Relaxed structures: HfCl4

In HfCl4, every Hf atom was replaced by Ti or Zr. Each began in the structure of HfCl4, and the atoms and the lattice relaxed within its symmetry.

HfCl4 (P2/c), relaxed in optB88-vdW (CP2K):
{"group": "P2/c", "cell": {"a": 6.239, "b": 7.283, "c": 6.154, "beta": 108.96}, "sites": [["Cl", "4g", 0.2431, 0.1317, 0.014], ["Cl", "4g", 0.2674, 0.3894, 0.5031], ["Hf", "2f", 0.5, 0.3335, 0.25]]}

TiCl4 (P2/c), relaxed in r2SCAN+D3(BJ) (VASP):
{"group": "P2/c", "cell": {"a": 6.093, "b": 7.15, "c": 5.921, "beta": 108.39}, "sites": [["Cl", "4g", 0.2514, 0.1414, 0.0245], ["Cl", "4g", 0.2735, 0.3917, 0.5007], ["Ti", "2f", 0.5, 0.3376, 0.25]]}

TiCl4 (P2/c), relaxed in optB88-vdW (CP2K):
{"group": "P2/c", "cell": {"a": 6.085, "b": 7.174, "c": 5.932, "beta": 108.22}, "sites": [["Cl", "4g", 0.2503, 0.1395, 0.0221], ["Cl", "4g", 0.2711, 0.391, 0.5008], ["Ti", "2f", 0.5, 0.3357, 0.25]]}

TiCl4 (P2/c), held on the lattice of HfCl4, relaxed in r2SCAN+D3(BJ) (VASP):
{"group": "P2/c", "cell": {"a": 6.285, "b": 7.319, "c": 6.168, "beta": 108.93}, "sites": [["Cl", "4g", 0.2549, 0.1515, 0.0367], ["Cl", "4g", 0.2831, 0.3935, 0.4974], ["Ti", "2f", 0.5, 0.3445, 0.25]]}

TiCl4 (P2/c), held on the lattice of HfCl4, relaxed in optB88-vdW (CP2K):
{"group": "P2/c", "cell": {"a": 6.239, "b": 7.283, "c": 6.154, "beta": 108.96}, "sites": [["Cl", "4g", 0.2527, 0.1463, 0.0313], ["Cl", "4g", 0.2786, 0.3922, 0.4964], ["Ti", "2f", 0.5, 0.3407, 0.25]]}
